Computed properties of Cs2NaLuI6 (Fm-3m)

Cs2NaLuI6 was modelled from Cs2NaLuCl6 (Fm-3m) by replacing Cl by I.

Structure relaxed by HSE06 in the program VASP. Relaxed separately: r2SCAN (VASP) and the machine-learned potential PET-MAD-S 1.6+D3(BJ).

Computing times, on virtual CPUs of a shared Intel Xeon server
Method | k-points | One run
HSE06 (VASP) | 3×3×3 | 5.8 min on 16 CPUs
r2SCAN (VASP) | 5×5×5 | 5 min on 2 CPUs
LAK (VASP) | 5×5×5 | 15 min on 1 CPU
RS-DDH (VASP) | 3×3×3 | 5.4 min on 12 CPUs
PET-MAD-S 1.6+D3(BJ) | n/a | under 1 s on 1 CPU
One run is the wall time to compute the 10-atom cell from scratch, at fixed geometry with those k-points, plus any analysis of its bands, orbitals and charges, which differs between methods. One run of RS-DDH (VASP) leaves out the run for its permittivity. Semilocal runs correct the energies, forces and stresses of HSE06 (VASP) for a coarse k-mesh, and a single run's time leaves them out.

A machine-learned potential finds that this structure, once disturbed, distorts and gains at least 6 meV per atom. Spin-orbit coupling is left out of the properties listed below, though the crystal holds I. The formation energy's elemental references include the I2 molecule.

Property | HSE06 | r2SCAN | PET-MAD-S 1.6+D3(BJ)
Band gap (eV) | 4.51 | 3.85 | n/a
Formation energy (eV/atom) | −1.673 | −1.808 | −1.898
Volume per atom (Å³) | 46.03 | 45.12 | 43.32
Bulk modulus (GPa) | n/a | n/a | 15
Shear modulus (GPa) | n/a | n/a | 9
Debye temperature from elasticity (K) | n/a | n/a | 131

In HSE06 the gap is direct; the valence edge is mainly I p; the conduction edge is mainly Lu d.

At 0 K, PBEsol in the program VASP finds a vibration that is very soft or unstable.

The crystal is cubic (Fm-3m). Its primitive cell in extended XYZ format, in Å:
10
Lattice="0 6.1283 6.1283 6.1283 0 6.1283 6.1283 6.1283 0" pbc="T T T"
Na 0 0 0
I 3.156 6.128 6.128
I 9.1 6.128 6.128
I 6.128 3.156 6.128
I 6.128 9.1 6.128
I 6.128 6.128 3.156
I 6.128 6.128 9.1
Cs 3.064 3.064 3.064
Cs 9.192 9.192 9.192
Lu 6.128 6.128 6.128

Na has 6 I at 3.16 Å; Lu has 6 I at 2.97 Å.